Computed properties of K4Cu3Ag (Pmm2)

This crystal was modelled from Cs4Au3Ag (Pmm2) by replacing Au by Cu, then replacing Cs by K.

Method
r2SCAN: meta-GGA DFT (our DFT code), gave the structure
PBEsol: plane-wave DFT (our DFT code), relaxed for itself
PET-OMAD-S: machine-learned potential, relaxed for itself
BEEF-vdW: plane-wave DFT (VASP), relaxed for itself

Computing times, on virtual CPUs of a shared AMD EPYC server
Method | k-points | One run
r2SCAN (our DFT code) | 9×8×3 | 2 min on 1 CPU
PBEsol (our DFT code) | 9×8×3 | 90 s on 1 CPU
BEEF-vdW (VASP) | 9×8×3 | not given
r2SCAN+SOC (our DFT code) | 9×8×3 | 88 s on 4 CPUs
HSE06 (VASP) | 5×4×2 | not given
HSEsol+SOC (our DFT code) | 9×8×3 | 5.8 min on 16 CPUs
PET-OMAD-S | n/a | under 1 s on 1 CPU
One run is the wall time to compute the 8-atom cell from scratch, at fixed geometry with those k-points, plus any analysis of its bands, orbitals and charges, which differs between methods.

BEEF-vdW is a GGA with nonlocal correlation for dispersion forces, fitted with surface chemistry in mind. The density of states is a broadened average over interpolated bands, and can be 20% or more from the value at the Fermi level itself.

Structure
The crystal is orthorhombic (Pmm2). Its primitive cell in POSCAR format:
K4Cu3Ag
1.0
-4.5563 0 0
0 -4.9768 0
0 0 11.5077
Ag K Cu
1 4 3
Direct
0 0 0.6796
0 0 0.9906
0 0.5 0.4827
0.5 0 0.2819
0.5 0.5 0.7828
0 0.5 0.1656
0.5 0 0.5877
0.5 0.5 0.1069

Properties
Method | Formation energy (eV/atom) | Volume per atom (Å³) | Bulk modulus (GPa) | Density of states within 0.4 eV of E_F (states/eV per atom)
r2SCAN | 0.303 | 32.62 | n/a | 0.36
PBEsol | 0.351 | 31.64 | n/a | 0.37
PET-OMAD-S | 0.346 | 31.62 | 14 | n/a
BEEF-vdW | 0.150 | 35.55 | n/a | 0.36

It has no band gap in r2SCAN. It has none in HSEsol+SOC either.

Stability
At 0 K, r2SCAN finds no imaginary vibration at the zone centre. In r2SCAN it is unstable against its elements.